Relaxed structures: In6PAs2Sb3

In In6PAs2Sb3, every In atom was replaced by Al or Ga. Each began in the structure of In6PAs2Sb3, and the atoms and the lattice relaxed within its symmetry.

In6PAs2Sb3 (P3m1), relaxed in PBEsol (our DFT code):
{"group": "P3m1", "cell": {"a": 4.433, "c": 21.741}, "sites": [["As", "1b", "1/3", "2/3", 0.488], ["As", "1c", "2/3", "1/3", 0.1796], ["In", "1a", 0, 0, 0.2168], ["In", "1a", 0, 0, 0.7032], ["In", "1b", "1/3", "2/3", 0.3662], ["In", "1b", "1/3", "2/3", 0.8812], ["In", "1c", "2/3", "1/3", 0.0589], ["In", "1c", "2/3", "1/3", 0.5247], ["P", "1a", 0, 0, 0.3344], ["Sb", "1a", 0, 0, 0.8323], ["Sb", "1b", "1/3", "2/3", 0.0099], ["Sb", "1c", "2/3", "1/3", 0.6548]]}

In6PAs2Sb3 (P3m1), relaxed in PBE (VASP):
{"group": "P3m1", "cell": {"a": 4.509, "c": 22.105}, "sites": [["As", "1b", "1/3", "2/3", 0.488], ["As", "1c", "2/3", "1/3", 0.1793], ["In", "1a", 0, 0, 0.2169], ["In", "1a", 0, 0, 0.7032], ["In", "1b", "1/3", "2/3", 0.3662], ["In", "1b", "1/3", "2/3", 0.8811], ["In", "1c", "2/3", "1/3", 0.0587], ["In", "1c", "2/3", "1/3", 0.5249], ["P", "1a", 0, 0, 0.3341], ["Sb", "1a", 0, 0, 0.8325], ["Sb", "1b", "1/3", "2/3", 0.01], ["Sb", "1c", "2/3", "1/3", 0.6551]]}

In6PAs2Sb3 (P3m1), relaxed in r2SCAN (our DFT code):
{"group": "P3m1", "cell": {"a": 4.455, "c": 21.864}, "sites": [["As", "1b", "1/3", "2/3", 0.4883], ["As", "1c", "2/3", "1/3", 0.1789], ["In", "1a", 0, 0, 0.2163], ["In", "1a", 0, 0, 0.7035], ["In", "1b", "1/3", "2/3", 0.3669], ["In", "1b", "1/3", "2/3", 0.881], ["In", "1c", "2/3", "1/3", 0.0583], ["In", "1c", "2/3", "1/3", 0.5254], ["P", "1a", 0, 0, 0.3338], ["Sb", "1a", 0, 0, 0.8325], ["Sb", "1b", "1/3", "2/3", 0.0098], ["Sb", "1c", "2/3", "1/3", 0.6553]]}

Ga6PAs2Sb3 (P3m1), relaxed in PBE (VASP):
{"group": "P3m1", "cell": {"a": 4.21, "c": 20.609}, "sites": [["As", "1b", "1/3", "2/3", 0.4874], ["As", "1c", "2/3", "1/3", 0.1793], ["Ga", "1a", 0, 0, 0.2172], ["Ga", "1a", 0, 0, 0.7031], ["Ga", "1b", "1/3", "2/3", 0.366], ["Ga", "1b", "1/3", "2/3", 0.8813], ["Ga", "1c", "2/3", "1/3", 0.0591], ["Ga", "1c", "2/3", "1/3", 0.5245], ["P", "1a", 0, 0, 0.3332], ["Sb", "1a", 0, 0, 0.8329], ["Sb", "1b", "1/3", "2/3", 0.0107], ["Sb", "1c", "2/3", "1/3", 0.6553]]}

Ga6PAs2Sb3 (P3m1), relaxed in r2SCAN (our DFT code):
{"group": "P3m1", "cell": {"a": 4.155, "c": 20.338}, "sites": [["As", "1b", "1/3", "2/3", 0.4876], ["As", "1c", "2/3", "1/3", 0.1791], ["Ga", "1a", 0, 0, 0.2169], ["Ga", "1a", 0, 0, 0.7031], ["Ga", "1b", "1/3", "2/3", 0.3664], ["Ga", "1b", "1/3", "2/3", 0.8812], ["Ga", "1c", "2/3", "1/3", 0.0591], ["Ga", "1c", "2/3", "1/3", 0.5245], ["P", "1a", 0, 0, 0.3333], ["Sb", "1a", 0, 0, 0.8329], ["Sb", "1b", "1/3", "2/3", 0.0106], ["Sb", "1c", "2/3", "1/3", 0.6553]]}

Ga6PAs2Sb3 (P3m1), held on the lattice of In6PAs2Sb3, relaxed in PBEsol (our DFT code):
{"group": "P3m1", "cell": {"a": 4.433, "c": 21.741}, "sites": [["As", "1b", "1/3", "2/3", 0.4867], ["As", "1c", "2/3", "1/3", 0.1778], ["Ga", "1a", 0, 0, 0.217], ["Ga", "1a", 0, 0, 0.7032], ["Ga", "1b", "1/3", "2/3", 0.3662], ["Ga", "1b", "1/3", "2/3", 0.8812], ["Ga", "1c", "2/3", "1/3", 0.0588], ["Ga", "1c", "2/3", "1/3", 0.5248], ["P", "1a", 0, 0, 0.3311], ["Sb", "1a", 0, 0, 0.8345], ["Sb", "1b", "1/3", "2/3", 0.0116], ["Sb", "1c", "2/3", "1/3", 0.6572]]}

Ga6PAs2Sb3 (P3m1), held on the lattice of In6PAs2Sb3, relaxed in r2SCAN (our DFT code):
{"group": "P3m1", "cell": {"a": 4.455, "c": 21.864}, "sites": [["As", "1b", "1/3", "2/3", 0.4864], ["As", "1c", "2/3", "1/3", 0.1777], ["Ga", "1a", 0, 0, 0.2171], ["Ga", "1a", 0, 0, 0.703], ["Ga", "1b", "1/3", "2/3", 0.3663], ["Ga", "1b", "1/3", "2/3", 0.8813], ["Ga", "1c", "2/3", "1/3", 0.059], ["Ga", "1c", "2/3", "1/3", 0.5246], ["P", "1a", 0, 0, 0.3308], ["Sb", "1a", 0, 0, 0.8347], ["Sb", "1b", "1/3", "2/3", 0.0119], ["Sb", "1c", "2/3", "1/3", 0.6572]]}
